Relaxed structures: Zr4SnGe

In Zr4SnGe, every Sn atom was replaced by Si or Pb. Each began in the structure of Zr4SnGe, and the atoms and the lattice relaxed within its symmetry.

Zr4SnGe (Imma), relaxed in GAM (VASP):
{"group": "Imma", "cell": {"a": 5.713, "b": 5.727, "c": 15.86}, "sites": [["Ge", "4e", 0, 0.25, 0.616], ["Sn", "4e", 0, 0.25, 0.113], ["Zr", "4e", 0, 0.25, 0.4336], ["Zr", "4e", 0, 0.25, 0.9279], ["Zr", "8g", 0.25, 0.0041, 0.75]]}

Zr4SnGe (Imma), relaxed in HISS (our DFT code):
{"group": "Imma", "cell": {"a": 5.688, "b": 5.788, "c": 15.626}, "sites": [["Ge", "4e", 0, 0.25, 0.6143], ["Sn", "4e", 0, 0.25, 0.1114], ["Zr", "4e", 0, 0.25, 0.4323], ["Zr", "4e", 0, 0.25, 0.9256], ["Zr", "8g", 0.25, 0.0041, 0.75]]}

Zr4SnGe (Imma), relaxed in LDA (CP2K):
{"group": "Imma", "cell": {"a": 5.591, "b": 5.608, "c": 15.593}, "sites": [["Ge", "4e", 0, 0.25, 0.1128], ["Sn", "4e", 0, 0.25, 0.6106], ["Zr", "4e", 0, 0.25, 0.4274], ["Zr", "4e", 0, 0.25, 0.9339], ["Zr", "8g", 0.25, 0.0043, 0.25]]}

Zr4SiGe (Imma), relaxed in PBEsol (our DFT code):
{"group": "Imma", "cell": {"a": 5.506, "b": 5.507, "c": 15.268}, "sites": [["Ge", "4e", 0, 0.25, 0.1123], ["Si", "4e", 0, 0.25, 0.6131], ["Zr", "4e", 0, 0.25, 0.4323], ["Zr", "4e", 0, 0.25, 0.9306], ["Zr", "8g", 0.25, 0.0014, 0.75]]}

Zr4SiGe (Imma), relaxed in GAM (VASP):
{"group": "Imma", "cell": {"a": 5.52, "b": 5.522, "c": 15.265}, "sites": [["Ge", "4e", 0, 0.25, 0.6145], ["Si", "4e", 0, 0.25, 0.1166], ["Zr", "4e", 0, 0.25, 0.4302], ["Zr", "4e", 0, 0.25, 0.9333], ["Zr", "8g", 0.25, 0.0022, 0.25]]}

Zr4SiGe (Imma), relaxed in HSE06 (our DFT code):
{"group": "Imma", "cell": {"a": 5.565, "b": 5.567, "c": 15.302}, "sites": [["Ge", "4e", 0, 0.25, 0.1129], ["Si", "4e", 0, 0.25, 0.6137], ["Zr", "4e", 0, 0.25, 0.4318], ["Zr", "4e", 0, 0.25, 0.93], ["Zr", "8g", 0.25, 0.0013, 0.75]]}

Zr4PbGe (Imma), relaxed in PBEsol (our DFT code):
{"group": "Imma", "cell": {"a": 5.676, "b": 5.706, "c": 15.781}, "sites": [["Ge", "4e", 0, 0.25, 0.1135], ["Pb", "4e", 0, 0.25, 0.6105], ["Zr", "4e", 0, 0.25, 0.4257], ["Zr", "4e", 0, 0.25, 0.9349], ["Zr", "8g", 0.25, 0.006, 0.25]]}

Zr4PbGe (Imma), relaxed in GAM (VASP):
{"group": "Imma", "cell": {"a": 5.766, "b": 5.793, "c": 15.969}, "sites": [["Ge", "4e", 0, 0.25, 0.6164], ["Pb", "4e", 0, 0.25, 0.1112], ["Zr", "4e", 0, 0.25, 0.4345], ["Zr", "4e", 0, 0.25, 0.9252], ["Zr", "8g", 0.25, 0.0059, 0.75]]}

Zr4PbGe (Imma), relaxed in HSE06 (our DFT code):
{"group": "Imma", "cell": {"a": 5.724, "b": 5.777, "c": 15.821}, "sites": [["Ge", "4e", 0, 0.25, 0.8861], ["Pb", "4e", 0, 0.25, 0.3894], ["Zr", "4e", 0, 0.25, 0.0659], ["Zr", "4e", 0, 0.25, 0.5751], ["Zr", "8g", 0.25, 0.0056, 0.75]]}

Zr4PbGe (Imma), relaxed in HISS (our DFT code):
{"group": "Imma", "cell": {"a": 5.714, "b": 5.81, "c": 15.732}, "sites": [["Ge", "4e", 0, 0.25, 0.1143], ["Pb", "4e", 0, 0.25, 0.6106], ["Zr", "4e", 0, 0.25, 0.4242], ["Zr", "4e", 0, 0.25, 0.9336], ["Zr", "8g", 0.25, 0.0054, 0.25]]}

Zr4PbGe (Imma), relaxed in LDA (CP2K):
{"group": "Imma", "cell": {"a": 5.615, "b": 5.641, "c": 15.666}, "sites": [["Ge", "4e", 0, 0.25, 0.113], ["Pb", "4e", 0, 0.25, 0.61], ["Zr", "4e", 0, 0.25, 0.426], ["Zr", "4e", 0, 0.25, 0.9348], ["Zr", "8g", 0.25, 0.0056, 0.25]]}
